Crystal record: WMoP2I2 (P-6m2)

The starting structure is that of WSe2 (P6_3/mmc), with half of the W replaced by Mo and Se replaced by equal parts of P and I in one ordered arrangement.

How was it computed?
VASP relaxed the cell in PBE+D3(BJ), with PBE PAW potentials (P, Mo_sv, I, W_sv), a 450 eV cutoff, Gaussian smearing of 0.1 eV.

Computing times, on virtual CPUs of a shared server
Method | k-points | One run
PBE+D3(BJ) (VASP) | 14×14×3 | 2.2 min on 1 CPU
r2SCAN (VASP) | 14×14×3 | 6.3 min on 1 CPU
One run is the wall time to compute the 6-atom cell from scratch, at fixed geometry with those k-points, plus any analysis of its bands, orbitals and charges, which differs between methods.

A machine-learned potential finds that this structure, once disturbed, distorts and gains at least 170 meV per atom. The density of states is a broadened average over interpolated bands, and can be 20% or more from the value at the Fermi level itself. The formation energy's elemental references include the I2 molecule and orthorhombic P.

What does the calculation predict?
Property | PBE+D3(BJ)
Formation energy (eV/atom) | 0.061
Volume per atom (Å³) | 19.75
Density of states at E_F (states/eV per atom) | 0.66

It has no band gap in PBE+D3(BJ), and the states at the Fermi level are mainly Mo d and W d.

What is known of its stability?
In PBE+D3(BJ) it is unstable against its elements.

Where are the atoms?
data_WMoP2I2
_symmetry_space_group_name_H-M 'P-6m2'
_symmetry_Int_Tables_number 187
_cell_length_a 3.35
_cell_length_b 3.35
_cell_length_c 12.195
_cell_angle_alpha 90
_cell_angle_beta 90
_cell_angle_gamma 120
loop_
_atom_site_label
_atom_site_fract_x
_atom_site_fract_y
_atom_site_fract_z
P1 0.3333 0.6667 0.3781
Mo1 0.3333 0.6667 0
I1 0.6667 0.3333 0.164
W1 0.6667 0.3333 0.5